Relaxed structures: HfTi2WSi8

One point defect at a time was put into HfTi2WSi8: Si vacancy (site 3 of 8); Ti vacancy (site 1 of 2); Hf-on-Ti antisite (site 2 of 2). The perfect cell has 24 atoms. Its lattice was held, and the atoms relaxed.

HfTi2WSi8 (Pm), relaxed in LDA (VASP):
{"group": "Pm", "cell": {"a": 7.003, "b": 3.554, "c": 7.062, "beta": 104.42}, "sites": [["Hf", "1b", 0.45, 0.5, 0.7949], ["Si", "1a", 0.2098, 0, 0.8927], ["Si", "1a", 0.3744, 0, 0.4932], ["Si", "1a", 0.7378, 0, 0.8951], ["Si", "1a", 0.8725, 0, 0.493], ["Si", "1b", 0.1225, 0.5, 0.4925], ["Si", "1b", 0.2773, 0.5, 0.1279], ["Si", "1b", 0.6226, 0.5, 0.4878], ["Si", "1b", 0.7867, 0.5, 0.1314], ["Ti", "1a", 0.0528, 0, 0.2128], ["Ti", "1a", 0.5519, 0, 0.2059], ["W", "1b", 0.9418, 0.5, 0.7728]]}

A neutral Si vacancy (site 3 of 8) in HfTi2WSi8 (Pm), 24-atom cell, relaxed in LDA (VASP):
23
Lattice="0 7.1089 0 1.7731 -3.5545 -6.7743 -7.0619 3.5545 -0.0307" pbc="T T T"
Ti -3.923 0 -6.459
Ti -4.003 3.554 -6.414
Si -1.983 1.926 -6.065
Si -1.983 5.183 -6.065
Si 0.566 3.554 -5.394
Si 0.644 0 -5.316
Si -4.907 1.763 -4.922
Si -4.907 5.346 -4.922
Si -2.461 0 -4.341
Si -2.512 3.554 -4.189
Hf -0.505 1.771 -3.729
Hf -0.505 5.338 -3.729
Ti -4.843 3.554 -3.058
Ti -4.898 7.109 -3.146
Si -2.967 1.615 -2.452
Si -2.967 5.494 -2.452
Si -0.285 0 -1.757
Si -0.225 3.554 -1.804
Si -5.65 5.356 -1.466
Si -5.65 8.862 -1.466
Si -3.333 3.554 -0.877
W -1.408 1.825 -0.377
W -1.408 5.284 -0.377

A neutral Ti vacancy (site 1 of 2) in HfTi2WSi8 (Pm), 24-atom cell, relaxed in LDA (VASP):
23
Lattice="0 7.1089 0 1.7731 -3.5545 -6.7743 -7.0619 3.5545 -0.0307" pbc="T T T"
Ti -3.913 0 -6.464
Ti -3.933 3.554 -6.433
Si -2.04 1.778 -5.966
Si -2.04 5.331 -5.966
Si 0.698 0 -5.363
Si 0.653 3.554 -5.317
Si -4.856 1.695 -4.808
Si -4.856 5.414 -4.808
Si -2.522 0 -4.26
Si -2.467 3.554 -4.251
Hf -0.49 1.746 -3.73
Hf -0.49 5.363 -3.73
Ti -4.817 3.554 -3.071
Si -3.012 1.737 -2.581
Si -3.012 5.372 -2.581
Si -0.244 3.554 -1.798
Si -0.213 0 -1.741
Si -5.663 5.415 -1.573
Si -5.663 8.803 -1.573
Si -3.339 3.554 -0.879
Si -3.42 7.109 -0.915
W -1.508 1.767 -0.398
W -1.508 5.341 -0.398

A neutral Hf-on-Ti antisite (site 2 of 2) in HfTi2WSi8 (Pm), 24-atom cell, relaxed in LDA (VASP):
24
Lattice="0 7.1089 0 1.7731 -3.5545 -6.7743 -7.0619 3.5545 -0.0307" pbc="T T T"
Hf -3.896 0 -6.45
Ti -3.897 3.554 -6.441
Si -1.987 1.822 -5.949
Si -1.987 5.287 -5.949
Si 0.561 0 -5.477
Si 0.649 3.554 -5.267
Si -4.923 1.833 -4.892
Si -4.923 5.276 -4.892
Si -2.436 0 -4.239
Si -2.473 3.554 -4.235
Hf -0.468 1.781 -3.73
Hf -0.468 5.328 -3.73
Ti -4.813 7.109 -3.087
Ti -4.784 3.554 -3.021
Si -2.937 1.762 -2.565
Si -2.937 5.347 -2.565
Si -0.227 0 -1.864
Si -0.408 3.554 -1.716
Si -5.78 5.386 -1.523
Si -5.78 8.831 -1.523
Si -3.401 7.109 -0.902
Si -3.205 3.554 -0.848
W -1.472 1.61 -0.397
W -1.472 5.499 -0.397
